Relaxed structures: RuCoSi2

Films of RuCoSi2 with (100) faces were cut to different thicknesses. Each has the bulk's composition, and bare surfaces. The in-plane lattice was held at the bulk's, and all atoms relaxed.

The (100) surface of RuCoSi2 (P21), 4.6 Å film, spin-polarized, relaxed in PBEsol (VASP):
8
Lattice="4.5604 0 0 0 4.5667 0 0 0 16.712" pbc="T T F"
Si 0.701 3.773 6.689
Ru 2.949 2.994 6.774
Co 3.916 0.672 7.842
Si 1.556 1.421 7.759
Co 1.635 3.927 8.87
Si 3.836 3.179 8.953
Ru 0.669 1.606 9.938
Si 2.981 0.827 10.023
